Relaxed structures: CdV2O6

Films of CdV2O6 with (010) faces were cut to different thicknesses. Each has the bulk's composition, and bare surfaces. The in-plane lattice was held at the bulk's, and all atoms relaxed.

CdV2O6 (C2/m), relaxed in PBEsol (Quantum ESPRESSO):
{"group": "C2/m", "cell": {"a": 9.367, "b": 3.535, "c": 6.935, "beta": 113.26}, "sites": [["Cd", "2a", 0, 0, 0], ["O", "4i", 0.0263, 0, 0.6949], ["O", "4i", 0.1662, 0.5, 0.1306], ["O", "4i", 0.1935, 0.5, 0.562], ["V", "4i", 0.1832, 0, 0.6349]]}

The (010) surface of CdV2O6 (C2/m), 7.1 Å film, relaxed in PBEsol (Quantum ESPRESSO):
36
Lattice="9.1932 -0.0089 0 -2.4347 6.494 0 0 0 18.3164" pbc="T T F"
O 4.032 1.096 6.272
O 2.726 5.389 6.272
O 6.344 2.216 6.439
O 0.415 4.269 6.439
O 1.628 0.172 6.594
Cd 3.379 3.243 6.629
O 5.131 6.313 6.594
V 6.039 0.384 6.745
V 0.72 6.101 6.745
O -0.566 2.149 7.988
V 6.419 2.921 8.045
V 0.339 3.564 8.045
O 7.324 4.336 7.988
Cd 0 0 8.154
O 1.933 3.042 8.31
O 4.825 3.443 8.31
O 5.876 0.73 8.425
O 0.882 5.755 8.425
O 6.696 2.504 9.891
O 0.062 3.981 9.891
O 1.446 0.201 10.006
O 5.312 6.284 10.006
Cd 3.379 3.243 10.163
V 6.153 0.312 10.271
O 3.945 1.093 10.328
O 2.813 5.392 10.328
V 0.605 6.173 10.271
V 6.533 2.85 11.572
V 0.225 3.636 11.572
Cd 0 0 11.688
O 1.752 3.071 11.723
O 5.007 3.415 11.723
O 6.228 1.018 11.878
O 0.53 5.467 11.878
O -0.653 2.147 12.045
O 7.412 4.339 12.045
